Crystal record: LaYScGaC (Pmmm)

LaYScGaC was modelled from Y2ScGaC (P4/mmm) by making a 1 + 1 superlattice of Y and La (100) planes.

We optimised the atoms and lattice with plane-wave PBEsol in Quantum ESPRESSO, keeping the symmetry. We then ran the hybrid HSE06 (VASP) on the result. For comparison we relaxed it with the machine-learned potential PET-OMAD-S and r2SCAN (GPAW).

Computing times, on virtual CPUs of a shared Intel Xeon server
Method | k-points | One run
PBEsol (Quantum ESPRESSO) | 9×8×8 | 2.9 min on 8 CPUs
r2SCAN (GPAW) | 9×8×8 | not given
OFR2 (VASP) | 9×8×8 | not given
HSE06 (VASP) | 8×8×8 | not given
PET-OMAD-S | n/a | under 1 s on 1 CPU
One run is the wall time to compute the 5-atom cell from scratch, at fixed geometry with those k-points, plus any analysis of its bands, orbitals and charges, which differs between methods. HSE06 (VASP) takes its exact exchange from every second k-point along each axis.

A machine-learned potential finds that this structure, once disturbed, distorts and gains at least 30 meV per atom. The formation energy's elemental references include diamond-cubic C. HSE06 tends to make a metal's bands too wide and its moments too large, so a GGA is often nearer to measurement. The density of states is a broadened average over interpolated bands, and can be 20% or more from the value at the Fermi level itself.

The crystal is orthorhombic (Pmmm). Its primitive cell in POSCAR format:
LaYScGaC
1.0
0 -4.482 0
-5.0777 0 0
0 0 -4.8873
C Sc Ga La Y
1 1 1 1 1
Direct
0.5 0 0
0 0 0
0 0.5 0.5
0.5 0.5 0
0.5 0 0.5

At 0 K, PET-OMAD-S finds a vibration that is very soft or unstable.

Property | Method and value
Formation energy (eV/atom) | PBEsol gives −0.416, PET-OMAD-S gives −0.400, r2SCAN gives −0.535
Volume per atom (Å³) | PBEsol gives 22.25, PET-OMAD-S gives 22.34, r2SCAN gives 23.09
Bulk modulus (GPa) | PET-OMAD-S gives 75
Density of states within 0.4 eV of E_F (states/eV per atom) | PBEsol gives 0.60, HSE06 gives 0.29, r2SCAN gives 0.46

It has no band gap in PBEsol. It has none in HSE06 either.